Relaxed structures: Ir4InSe8

In Ir4InSe8, one Ir atom in 8 was replaced by Ru, Rh or Pt. All runs used one cell of 26 atoms, in which the atoms and the lattice relaxed.

Ir4InSe8 (I-4m2), relaxed in r2SCAN:
{"group": "I-4m2", "cell": {"a": 7.516, "c": 10.633}, "sites": [["In", "2a", 0, 0, 0], ["Ir", "8i", 0, 0.2425, 0.3788], ["Se", "8i", 0, 0.2224, 0.6112], ["Se", "8i", 0, 0.2843, 0.1423]]}

Ir4InSe8 (started in I-4m2), relaxed in PBEsol:
{"group": "F-43m", "cell": {"a": 10.584}, "sites": [["In", "4a", 0, 0, 0], ["Ir", "16e", 0.1214, 0.1214, 0.6214], ["Se", "16e", 0.1109, 0.1109, 0.3891], ["Se", "16e", 0.1433, 0.1433, 0.8567]]}

Ir4InSe8 (I-4m2), relaxed in HSE06:
{"group": "I-4m2", "cell": {"a": 7.5, "c": 10.606}, "sites": [["In", "2a", 0, 0, 0], ["Ir", "8i", 0, 0.2432, 0.3784], ["Se", "8i", 0, 0.2201, 0.6101], ["Se", "8i", 0, 0.2851, 0.1425]]}

Ru substituting for Ir in Ir4InSe8 (I-4m2), 1 in 8, relaxed in r2SCAN:
26
Lattice="5.1163 0.018 5.1163 5.3473 0 -5.3473 0.0181 10.8593 0.0181" pbc="T T T"
Se 4.036 6.563 -4.002
Se 6.801 7.01 -1.657
Se 3.818 3.836 -1.529
Ir 6.566 9.519 -1.414
Se 6.466 1.118 -1.346
Ir 4.01 1.297 -1.337
Se 1.345 6.563 -1.312
Se 4.091 9.67 -1.256
In 5.218 5.527 -0.13
Se 4.002 1.118 1.119
Ir 6.454 1.319 1.107
Ir 9.146 4.134 1.09
Se 1.15 4.296 1.15
Ir 1.131 6.784 1.131
Se 6.41 9.686 1.062
Ir 3.933 9.519 1.218
Se 8.947 1.61 1.288
Se 6.644 3.864 1.296
Se 1.422 9.323 1.422
Se 3.691 7.01 1.454
Se 6.635 1.61 3.599
Se 3.732 9.302 3.732
Ir 6.437 4.134 3.798
Se 3.972 4.279 3.972
Ru 4.059 6.777 4.059
In 5.098 0.133 5.098

Ru substituting for Ir in Ir4InSe8 (I-4m2), 1 in 8, relaxed in PBEsol:
26
Lattice="4.9067 0.0111 4.9067 5.3582 0 -5.3582 0.0098 11.0056 0.0098" pbc="T T T"
Ir 4.026 4.127 -4.019
Se 3.804 1.641 -3.798
Se 6.717 7.144 -1.785
Se 6.476 1.064 -1.563
Se 1.56 1.641 -1.554
Ir 6.477 9.642 -1.551
Se 3.814 3.876 -1.544
Ir 4.055 1.343 -1.303
Ir 1.339 4.127 -1.332
Se 4.014 9.86 -1.344
In 5.123 5.705 -0.235
Ir 6.214 1.35 0.856
Se 8.913 6.575 0.9
Se 6.27 9.865 0.912
Se 3.795 1.064 1.117
Se 6.455 3.89 1.097
Se 1.123 4.38 1.123
Ir 1.053 6.859 1.053
Ir 3.807 9.642 1.119
Se 1.331 9.394 1.331
Se 3.573 7.144 1.359
Se 6.258 6.575 3.555
Se 3.597 9.375 3.597
Se 3.788 4.379 3.788
Ru 3.89 6.856 3.89
In 4.886 0.191 4.886

Ru substituting for Ir in Ir4InSe8 (I-4m2), 1 in 8, relaxed in HSE06:
26
Lattice="5.014 0.0069 5.014 5.3494 0 -5.3494 0.0058 10.9449 0.0058" pbc="T T T"
Ir 4.027 4.12 -4.016
Se 3.824 1.617 -3.817
Se 6.738 7.08 -1.725
Se 1.532 1.617 -1.526
Se 3.814 3.857 -1.535
Ir 6.511 9.597 -1.49
Se 6.461 1.083 -1.442
Ir 4.02 1.317 -1.33
Ir 1.333 4.12 -1.323
Se 4.047 9.788 -1.303
In 5.171 5.591 -0.179
Ir 6.348 1.326 0.998
Se 9.031 6.558 0.99
Se 6.324 9.796 0.975
Se 3.907 1.083 1.111
Se 1.13 4.358 1.13
Ir 1.08 6.829 1.08
Se 6.556 3.872 1.207
Ir 3.86 9.597 1.162
Se 3.625 7.08 1.388
Se 1.37 9.371 1.37
Se 6.34 6.558 3.681
Se 3.656 9.367 3.656
Se 3.893 4.347 3.893
Ru 3.973 6.825 3.973
In 4.998 0.146 4.998

Rh substituting for Ir in Ir4InSe8 (I-4m2), 1 in 8, relaxed in r2SCAN:
26
Lattice="5.2969 0.0392 5.2969 5.3355 0 -5.3355 0.0393 10.6055 0.0393" pbc="T T T"
Se 4.183 6.495 -4.096
Se 3.791 3.808 -1.544
Se 6.869 6.818 -1.506
Ir 4.036 1.299 -1.3
Ir 6.684 9.327 -1.252
Se 6.505 1.19 -1.2
Se 1.24 6.495 -1.153
Se 4.207 9.441 -1.128
In 0.011 0.023 0.011
In 5.286 5.341 -0.049
Se 4.135 1.19 1.17
Se 1.16 4.141 1.16
Ir 9.312 4.074 1.227
Se 6.552 9.439 1.217
Ir 6.604 1.31 1.268
Ir 1.31 6.612 1.31
Ir 4.084 9.327 1.348
Se 9.113 1.556 1.484
Se 6.798 3.835 1.463
Se 3.83 6.818 1.533
Se 1.561 9.119 1.561
Se 6.82 1.556 3.778
Se 3.852 9.12 3.852
Ir 6.563 4.074 3.977
Se 4.111 4.107 4.111
Rh 4.068 6.584 4.068

Rh substituting for Ir in Ir4InSe8 (I-4m2), 1 in 8, relaxed in PBEsol:
26
Lattice="5.2673 0.0402 5.2673 5.3094 0 -5.3094 0.0403 10.5652 0.0403" pbc="T T T"
Se 4.164 6.466 -4.083
Se 3.761 3.783 -1.549
Se 6.85 6.805 -1.507
Ir 4.014 1.299 -1.295
Se 6.472 1.181 -1.197
Ir 6.655 9.289 -1.246
Se 1.227 6.466 -1.145
Se 4.191 9.411 -1.118
In 5.257 5.325 -0.052
In 0.011 0.021 0.011
Se 4.112 1.181 1.163
Se 1.151 4.131 1.151
Ir 9.26 4.056 1.22
Se 6.52 9.407 1.211
Ir 6.569 1.307 1.259
Ir 1.307 6.589 1.307
Ir 4.063 9.289 1.345
Se 9.053 1.564 1.483
Se 6.771 3.808 1.462
Se 3.802 6.805 1.54
Se 1.566 9.071 1.566
Se 6.792 1.564 3.744
Se 3.826 9.065 3.826
Ir 6.529 4.056 3.95
Rh 4.041 6.562 4.041
Se 4.085 4.103 4.085

Rh substituting for Ir in Ir4InSe8 (I-4m2), 1 in 8, relaxed in HSE06:
26
Lattice="5.2841 0.1034 5.2841 5.3369 0 -5.3369 0.1038 10.5141 0.1038" pbc="T T T"
Se 4.245 6.478 -4.035
Se 3.773 3.811 -1.564
Se 6.927 6.763 -1.47
Ir 4.04 1.322 -1.297
Se 6.495 1.193 -1.172
Ir 6.756 9.25 -1.189
Se 1.302 6.478 -1.092
Se 4.297 9.39 -1.04
In 5.272 5.329 -0.065
In 0.013 0.033 0.013
Se 1.141 4.124 1.141
Se 4.165 1.193 1.158
Ir 9.292 4.135 1.191
Ir 6.612 1.36 1.275
Se 6.601 9.409 1.264
Ir 1.353 6.587 1.353
Ir 4.148 9.25 1.419
Se 9.101 1.623 1.485
Se 6.787 3.865 1.45
Se 3.867 6.763 1.59
Se 1.639 9.068 1.639
Se 6.822 1.623 3.764
Se 3.909 9.055 3.909
Ir 6.528 4.135 3.955
Se 4.114 4.055 4.114
Rh 4.134 6.53 4.134

Pt substituting for Ir in Ir4InSe8 (I-4m2), 1 in 8, relaxed in r2SCAN:
26
Lattice="5.3312 -0.0143 5.3312 5.3287 0 -5.3287 -0.0143 10.6604 -0.0143" pbc="T T T"
Se 4.155 6.49 -4.155
Se 3.801 3.809 -1.528
Se 6.804 6.852 -1.53
Ir 4.033 1.291 -1.296
Ir 6.616 9.376 -1.302
Se 6.504 1.177 -1.183
Se 1.174 6.49 -1.174
Se 4.146 9.484 -1.182
In 0.019 0.013 0.019
In 5.328 5.293 -0.001
Se 4.146 1.177 1.175
Se 1.176 4.144 1.176
Se 6.495 9.466 1.166
Ir 6.618 1.272 1.289
Ir 9.362 4.011 1.287
Ir 1.286 6.619 1.286
Ir 4.026 9.376 1.288
Se 9.138 1.503 1.517
Se 6.842 3.793 1.514
Se 3.799 6.852 1.475
Se 1.505 9.144 1.505
Se 6.846 1.503 3.809
Se 3.802 9.17 3.802
Ir 6.616 4.011 4.033
Pt 4.025 6.614 4.025
Se 4.155 4.128 4.155

Pt substituting for Ir in Ir4InSe8 (I-4m2), 1 in 8, relaxed in PBEsol:
26
Lattice="5.3105 -0.0143 5.3105 5.3056 0 -5.3056 -0.0143 10.6159 -0.0143" pbc="T T T"
Se 4.143 6.459 -4.137
Ir 4.012 4.007 -4.024
Se 3.773 3.779 -1.532
Se 6.786 6.837 -1.534
Ir 4.013 1.288 -1.292
Ir 1.282 4.007 -1.294
Ir 6.589 9.333 -1.299
Se 6.473 1.168 -1.172
Se 1.169 6.459 -1.163
Se 4.132 9.448 -1.174
In 0.018 0.013 0.018
In 5.305 5.27 -0.001
Se 4.134 1.168 1.167
Se 1.168 4.129 1.168
Se 6.463 9.435 1.158
Ir 6.593 1.272 1.288
Ir 1.284 6.593 1.284
Ir 4.006 9.333 1.284
Se 9.088 1.506 1.525
Se 6.827 3.767 1.521
Se 3.772 6.837 1.48
Se 1.51 9.093 1.51
Se 6.831 1.506 3.783
Se 3.773 9.124 3.773
Pt 4.007 6.591 4.007
Se 4.144 4.114 4.144

Pt substituting for Ir in Ir4InSe8 (I-4m2), 1 in 8, relaxed in HSE06:
26
Lattice="5.3116 -0.0261 5.3116 5.3212 0 -5.3212 -0.0261 10.6327 -0.0261" pbc="T T T"
Se 4.151 6.463 -4.172
Se 3.779 3.797 -1.542
Se 6.789 6.832 -1.542
Ir 4.016 1.292 -1.305
Ir 6.606 9.349 -1.315
Se 6.476 1.161 -1.186
Se 1.149 6.463 -1.17
Se 4.147 9.475 -1.175
In 0.029 0.016 0.029
In 5.307 5.276 -0.014
Se 6.462 9.431 1.141
Se 4.135 1.161 1.154
Se 1.151 4.141 1.151
Ir 6.598 1.248 1.276
Ir 9.322 3.984 1.265
Ir 1.276 6.603 1.276
Ir 4.006 9.349 1.285
Se 9.106 1.492 1.503
Se 6.815 3.766 1.493
Se 3.779 6.832 1.468
Se 1.499 9.111 1.499
Se 6.824 1.492 3.785
Se 3.783 9.13 3.783
Ir 6.586 3.984 4
Pt 4.003 6.587 4.003
Se 4.138 4.122 4.138
